Relaxed structures: CdZnSn2O6

In CdZnSn2O6, one Sn atom in 8 (site 2 of 2) was replaced by In or Sb. All runs used one cell of 40 atoms, in which the atoms and the lattice relaxed.

In substituting for Sn (site 2 of 2) in CdZnSn2O6 (R3), 1 in 8, spin-polarized, relaxed in PBE (VASP):
{"group": "R3", "cell": {"a": 10.979, "c": 14.659}, "sites": [["Cd", "3a", 0, 0, 0.371], ["Cd", "9b", 0.1669, 0.8328, 0.7013], ["In", "3a", 0, 0, 0.8565], ["O", "9b", 0.0033, 0.1559, 0.2451], ["O", "9b", 0.0104, 0.1756, 0.577], ["O", "9b", 0.0109, 0.677, 0.5768], ["O", "9b", 0.0312, 0.8526, 0.0865], ["O", "9b", 0.0318, 0.3526, 0.0864], ["O", "9b", 0.1474, 0.6791, 0.0858], ["O", "9b", 0.1561, 0.1384, 0.751], ["O", "9b", 0.1603, 0.4783, 0.5808], ["Sn", "3a", 0, 0, 0.1537], ["Sn", "9b", 0.1668, 0.8328, 0.1822], ["Sn", "9b", 0.1671, 0.8328, 0.4858], ["Zn", "3a", 0, 0, 0.6419], ["Zn", "9b", 0.1663, 0.3356, 0.967]]}

Sb substituting for Sn (site 2 of 2) in CdZnSn2O6 (R3), 1 in 8, relaxed in PBE (VASP):
{"group": "R3", "cell": {"a": 10.985, "c": 14.778}, "sites": [["Cd", "3a", 0, 0, 0.3676], ["Cd", "9b", 0.1662, 0.3336, 0.7033], ["O", "9b", 0.0028, 0.6552, 0.2455], ["O", "9b", 0.0113, 0.1807, 0.5792], ["O", "9b", 0.0305, 0.3526, 0.0873], ["O", "9b", 0.0314, 0.852, 0.0862], ["O", "9b", 0.1481, 0.6796, 0.087], ["O", "9b", 0.1517, 0.1336, 0.7559], ["O", "9b", 0.1558, 0.0007, 0.2442], ["O", "9b", 0.1703, 0.0096, 0.9092], ["Sb", "3a", 0, 0, 0.8454], ["Sn", "3a", 0, 0, 0.153], ["Sn", "9b", 0.0013, 0.5002, 0.8489], ["Sn", "9b", 0.0019, 0.5015, 0.154], ["Zn", "3a", 0, 0, 0.626], ["Zn", "9b", 0.1643, 0.8305, 0.9686]]}
